Crystal record: Sr2MgReS6 (Fm-3m)

This crystal was derived from Sr2MgReO6 (I4/mmm) by replacing O by S.

How was it computed?
PBE: plane-wave DFT (VASP), gave the structure
MACE-MPA-0: machine-learned potential, relaxed for itself
r2SCAN: meta-GGA DFT (our DFT code), relaxed for itself

Computing times, on virtual CPUs of a shared Intel Xeon (Granite Rapids) server
Method | k-points | One run
PBE (VASP) | 8×8×8 | not given
r2SCAN (our DFT code) | 8×8×8 | 1.9 min on 2 CPUs
MACE-MPA-0 | n/a | under 1 s on 1 CPU
One run is the wall time to compute the 10-atom cell from scratch, at fixed geometry with those k-points, plus any analysis of its bands, orbitals and charges, which differs between methods.

A machine-learned potential finds that this structure, once disturbed, distorts and gains at least 99 meV per atom. The density of states is a broadened average over interpolated bands, and can be 20% or more from the value at the Fermi level itself. The formation energy's elemental references include the S8 molecule.

Where are the atoms?
data_Sr2MgReS6
_symmetry_space_group_name_H-M 'Fm-3m'
_symmetry_Int_Tables_number 225
_cell_length_a 9.631
_cell_length_b 9.631
_cell_length_c 9.631
_cell_angle_alpha 90
_cell_angle_beta 90
_cell_angle_gamma 90
loop_
_atom_site_label
_atom_site_fract_x
_atom_site_fract_y
_atom_site_fract_z
S1 0 0 0.2442
Mg1 0 0 0.5
Sr1 0.25 0.25 0.25
Re1 0 0 0

What is known of its stability?
At 0 K, MACE-MPA-0 finds it unstable, with imaginary vibration at the zone centre (down to 100i cm⁻¹).

What does the calculation predict?
Formation energy (eV/atom): PBE gives −0.964, MACE-MPA-0 gives −0.971, r2SCAN gives −1.195
Volume per atom (Å³): PBE gives 22.33, MACE-MPA-0 gives 22.41, r2SCAN gives 22.05
Bulk modulus (GPa): MACE-MPA-0 gives 57
Density of states at E_F (states/eV per atom): PBE gives 0.68, r2SCAN gives 0.62

It has no band gap in PBE, and the states at the Fermi level are mainly S p and Re d.